Orthorhombic NbW3 from first principles

This crystal was built from TaW3 (Immm) by replacing Ta by Nb.

The geometry is from r2SCAN (our DFT code, 500 eV cutoff) under symmetry constraints. Values from PBEsol (our DFT code) follow a separate relaxation.

Computing times, on virtual CPUs of a shared Intel Xeon server
Method | k-points | One run
r2SCAN (our DFT code) | 11×11×11 | 1.8 min on 1 CPU
PBEsol (our DFT code) | 11×11×11 | 64 s on 1 CPU
OFR2 (VASP) | 11×11×11 | not given
LAK (VASP) | 11×11×11 | not given
HSE06 (our DFT code) | 9×9×9 | 2.5 min on 4 CPUs
One run is the wall time to compute the 4-atom cell from scratch, at fixed geometry with those k-points, plus any analysis of its bands, orbitals and charges, which differs between methods.

The plasma energy is the unscreened one, from the bands' slopes on the Fermi surface, which was sampled on a fine grid of its own, and not on the k-mesh. It is not the plasmon's energy, which is shifted by transitions between bands. Among metals that have been measured, Drude fits to optical data mostly come within 10% of such values for simple and noble metals. They are up to about 40% lower for transition metals and their compounds, and lower still for strongly correlated ones. The mean over directions is a root mean square. Spin-orbit coupling can matter with W: in tests on metals with 5d elements, it lowered the plasma energy by 5% typically and 17% at most. The resistivity is only the part that phonons cause in a perfect, ordered crystal, by the Boltzmann equation with harmonic phonons and no thermal expansion. In tests, half of 74 compounds measured 1.1 to 2 times r2SCAN's value, or 1.2 to 2.1 times PBEsol's, in part from their defects. A quarter measured more, carbides often several times as much, and a few about a third less than was computed. Spin-orbit coupling is left out, and can matter with W: in tests with Ta, W, Re, Ir and Pt, leaving it out put the resistivity 4 to 36% low. The mean over directions is the inverse of the mean conductivity, and is near a polycrystal's value.

The crystal is orthorhombic (Immm). Its primitive cell in fractional coordinates:
a, b, c = 3.192, 4.52, 5.307 Å; α, β, γ = 115.2°, 107.5°, 90°
Nb 0 0 0
W 0.5 0.5 0
W 0.2472 0.7472 0.4945
W 0.7528 0.2528 0.5055

Method | Formation energy (eV/atom) | Volume per atom (Å³) | Resistivity from phonons at 300 K (mean over directions), in μΩ cm | Drude plasma energy (mean over directions), in eV
r2SCAN | −0.056 | 16.34 | 4.08 | 6.89
PBEsol | −0.061 | 16.06 | 3.84 | 7.15

It has no band gap in r2SCAN. It has none in HSE06 either.

At 0 K, r2SCAN finds no imaginary vibration in a supercell of 256 atoms.